Computed properties of Cu9In2Ge (P4/mmm)

Cu9In2Ge was modelled from Cu9Zn2Ge (P4/mmm) by replacing Zn by In.

Structure relaxed by r2SCAN in a DFT program. Relaxed separately: the hybrid HISS, PBEsol and the machine-learned potential MACE-MPA-0.

Computing times, on virtual CPUs of a shared AMD EPYC server
Method | k-points | One run
r2SCAN | 8×8×3 | 66 s on 1 CPU
PBEsol | 8×8×3 | 36 s on 1 CPU
r2SCAN+SOC | 8×8×3 | 2.5 min on 2 CPUs
HISS | 8×8×3 | 45 s on 8 CPUs
MACE-MPA-0 | n/a | under 1 s on 1 CPU
One run is the wall time to compute the 12-atom cell from scratch, at fixed geometry with those k-points, plus any analysis of its bands, orbitals and charges, which differs between methods.

r2SCAN: This metal's shear constants change too much with the k-mesh or smearing to give. HISS tends to make a metal's bands too wide and its moments too large, so a GGA is often nearer to measurement. HISS is a doubly range-separated hybrid on PBE, with exact exchange only at middle range. The density of states is a broadened average over interpolated bands, and can be 20% or more from the value at the Fermi level itself.

Property | Method and value
Formation energy (eV/atom) | r2SCAN gives 0.024, PBEsol gives 0.009, MACE-MPA-0 gives 0.021
Volume per atom (Å³) | r2SCAN gives 13.32, HISS gives 13.64, PBEsol gives 13.13, MACE-MPA-0 gives 13.87
Bulk modulus (GPa) | r2SCAN gives 133, PBEsol gives 138, MACE-MPA-0 gives 114
Density of states within 0.4 eV of E_F (states/eV per atom) | r2SCAN gives 0.29, HISS gives 0.24, PBEsol gives 0.31
Highest phonon at Γ (cm⁻¹) | PBEsol gives 220, MACE-MPA-0 gives 196

It has no band gap in r2SCAN. It has none in HISS either.

At 0 K, PBEsol finds no imaginary vibration at the zone centre. In r2SCAN it is unstable against its elements.

The crystal is tetragonal (P4/mmm). Its primitive cell in extended XYZ format, in Å:
12
Lattice="3.7703 0 0 0 3.7703 0 0 0 11.2461" pbc="T T T"
Cu 0 0 0
Cu 0 1.885 5.623
Cu 1.885 0 5.623
Cu 0 0 3.654
Cu 0 0 7.592
Cu 0 1.885 1.743
Cu 0 1.885 9.503
Cu 1.885 0 1.743
Cu 1.885 0 9.503
In 1.885 1.885 3.699
In 1.885 1.885 7.547
Ge 1.885 1.885 0